Crystal record: Sn2Sc2Te5 (Cm)

This crystal was derived from Ge2Bi2Te5 (Cm; itself made from Ge2Sb2Te5 by substitution) by replacing Bi by Sc, then replacing Ge by Sn.

Method
The geometry is from PBE (our DFT code, 420 eV cutoff) under symmetry constraints. Values from the machine-learned potential PET-MAD-S 1.6 follow a separate relaxation.

Computing times, on virtual CPUs of a shared Intel Xeon (Granite Rapids) server
Method | k-points | One run
PBE (our DFT code) | 5×5×4 | 3.9 min on 1 CPU
PET-MAD-S 1.6 | n/a | under 1 s on 1 CPU
One run is the wall time to compute the 9-atom cell from scratch, at fixed geometry with those k-points, plus any analysis of its bands, orbitals and charges, which differs between methods.

Spin-orbit coupling is left out of the properties listed below, though the crystal holds Te. In PBE, the valence edge lies off the points of symmetry and was only roughly located, which at times puts the hole mass 10% or more off.

Structure
The crystal is monoclinic (Cm). Its primitive cell in POSCAR format:
Sn2Sc2Te5
1.0
6.7623 -3.0783 0.0587
6.7623 3.0783 0.0587
-6.6947 0 6.904
Sn Te Sc
2 5 2
Direct
0.4964 0.4964 0.0083
0.2877 0.2877 0.1871
0.3887 0.3887 0.5883
0.1829 0.1829 0.7703
0.9936 0.9936 0.996
0.8204 0.8204 0.227
0.6171 0.6171 0.4155
0.1068 0.1068 0.4089
0.9063 0.9063 0.5986

Sc has 6 Te at 2.86 to 3.13 Å; Sn has 6 Te at 3.02 to 3.34 Å.

Stability
At 0 K, PBE finds no imaginary vibration at the zone centre.

Properties
Property | Method and value
Band gap (eV) | PBE gives 0.53
Formation energy (eV/atom) | PBE gives −0.747, PET-MAD-S 1.6 gives −0.872
Volume per atom (Å³) | PBE gives 32.21, PET-MAD-S 1.6 gives 31.81
Bulk modulus (GPa) | PBE gives 35, PET-MAD-S 1.6 gives 36
Harmonic-mean electron mass (m_e) | PBE gives 0.785
Harmonic-mean hole mass (m_e) | PBE gives 0.21
Shear modulus (GPa) | PBE gives 21, PET-MAD-S 1.6 gives 23

In PBE the gap is indirect; the conduction edge is mainly Sc d. Local-orbital revPBE in the program GPAW disagrees on the harmonic-mean electron mass, giving 1.406 m_e.